Relaxed structures: Ta2W3

One point defect at a time was put into Ta2W3: W vacancy (next to 6 Ta and 2 W); W vacancy (next to 4 Ta and 4 W). The perfect cell has 35 atoms. Its lattice was held, and the atoms relaxed.

Ta2W3 (R-3m), relaxed in r2SCAN:
{"group": "R-3m", "cell": {"a": 4.526, "c": 14.054}, "sites": [["Ta", "6c", 0, 0, 0.3973], ["W", "3a", 0, 0, 0], ["W", "6c", 0, 0, 0.1958]]}

Ta2W3 (R-3m), relaxed in r2SCAN+SOC:
{"group": "R-3m", "cell": {"a": 4.531, "c": 14.025}, "sites": [["Ta", "6c", 0, 0, 0.3973], ["W", "3a", 0, 0, 0], ["W", "6c", 0, 0, 0.1958]]}

A neutral W vacancy (next to 6 Ta and 2 W) in Ta2W3 (R-3m), 35-atom cell, relaxed in r2SCAN:
{"group": "R-3", "cell": {"a": 11.974, "c": 14.054}, "sites": [["Ta", "6c", 0, 0, 0.3975], ["Ta", "18f", 0.0451, 0.2303, 0.0623], ["Ta", "18f", 0.0473, 0.2379, 0.2694], ["W", "6c", 0, 0, 0.1941], ["W", "18f", 0.0468, 0.2388, 0.8611], ["W", "18f", 0.0481, 0.2384, 0.4707], ["W", "18f", 0.0492, 0.2399, 0.666]]}

A neutral W vacancy (next to 6 Ta and 2 W) in Ta2W3 (R-3m), 35-atom cell, relaxed in PBEsol:
{"group": "R-3", "cell": {"a": 11.927, "c": 13.935}, "sites": [["Ta", "6c", 0, 0, 0.3978], ["Ta", "18f", 0.0452, 0.2304, 0.0625], ["Ta", "18f", 0.0473, 0.2378, 0.2691], ["W", "6c", 0, 0, 0.1944], ["W", "18f", 0.0469, 0.239, 0.8615], ["W", "18f", 0.048, 0.2385, 0.4702], ["W", "18f", 0.0491, 0.2399, 0.666]]}

A neutral W vacancy (next to 6 Ta and 2 W) in Ta2W3 (R-3m), 35-atom cell, relaxed in r2SCAN+SOC:
{"group": "R-3", "cell": {"a": 11.988, "c": 14.025}, "sites": [["Ta", "6c", 0, 0, 0.3975], ["Ta", "18f", 0.0452, 0.2302, 0.0623], ["Ta", "18f", 0.0473, 0.2378, 0.2694], ["W", "6c", 0, 0, 0.1939], ["W", "18f", 0.047, 0.2391, 0.861], ["W", "18f", 0.048, 0.2384, 0.4707], ["W", "18f", 0.0491, 0.2399, 0.666]]}

A neutral W vacancy (next to 4 Ta and 4 W) in Ta2W3 (R-3m), 35-atom cell, relaxed in r2SCAN:
{"group": "R3", "cell": {"a": 11.974, "c": 14.054}, "sites": [["Ta", "3a", 0, 0, 0.3975], ["Ta", "3a", 0, 0, 0.6066], ["Ta", "9b", 0.0482, 0.2374, 0.0635], ["Ta", "9b", 0.0485, 0.2381, 0.2696], ["Ta", "9b", 0.1421, 0.7138, 0.6036], ["Ta", "9b", 0.1478, 0.7118, 0.3991], ["W", "3a", 0, 0, 0.1954], ["W", "3a", 0, 0, 0.9981], ["W", "9b", 0.047, 0.2394, 0.6663], ["W", "9b", 0.0472, 0.2366, 0.8599], ["W", "9b", 0.0483, 0.2388, 0.4706], ["W", "9b", 0.1426, 0.7143, 0.0002], ["W", "9b", 0.1427, 0.7134, 0.196], ["W", "9b", 0.1429, 0.7153, 0.8042]]}

A neutral W vacancy (next to 4 Ta and 4 W) in Ta2W3 (R-3m), 35-atom cell, relaxed in PBEsol:
{"group": "R3", "cell": {"a": 11.927, "c": 13.935}, "sites": [["Ta", "3a", 0, 0, 0.3978], ["Ta", "3a", 0, 0, 0.6065], ["Ta", "9b", 0.0483, 0.2375, 0.0637], ["Ta", "9b", 0.0483, 0.2382, 0.2691], ["Ta", "9b", 0.1422, 0.7139, 0.6032], ["Ta", "9b", 0.148, 0.712, 0.3994], ["W", "3a", 0, 0, 0.1955], ["W", "3a", 0, 0, 0.9977], ["W", "9b", 0.0471, 0.2395, 0.6663], ["W", "9b", 0.0473, 0.2368, 0.8607], ["W", "9b", 0.0483, 0.2387, 0.4703], ["W", "9b", 0.1425, 0.7141, 0.0001], ["W", "9b", 0.1427, 0.7134, 0.1964], ["W", "9b", 0.1428, 0.7153, 0.8037]]}

A neutral W vacancy (next to 4 Ta and 4 W) in Ta2W3 (R-3m), 35-atom cell, relaxed in r2SCAN+SOC:
{"group": "R3", "cell": {"a": 11.988, "c": 14.025}, "sites": [["Ta", "3a", 0, 0, 0.3975], ["Ta", "3a", 0, 0, 0.6066], ["Ta", "9b", 0.0482, 0.2374, 0.0635], ["Ta", "9b", 0.0484, 0.2381, 0.2695], ["Ta", "9b", 0.142, 0.7138, 0.6037], ["Ta", "9b", 0.1481, 0.7119, 0.3991], ["W", "3a", 0, 0, 0.1953], ["W", "3a", 0, 0, 0.9979], ["W", "9b", 0.0471, 0.2396, 0.6661], ["W", "9b", 0.0473, 0.2366, 0.86], ["W", "9b", 0.0482, 0.2388, 0.4706], ["W", "9b", 0.1426, 0.7142, 0.0002], ["W", "9b", 0.1428, 0.7134, 0.196], ["W", "9b", 0.1428, 0.7152, 0.8042]]}
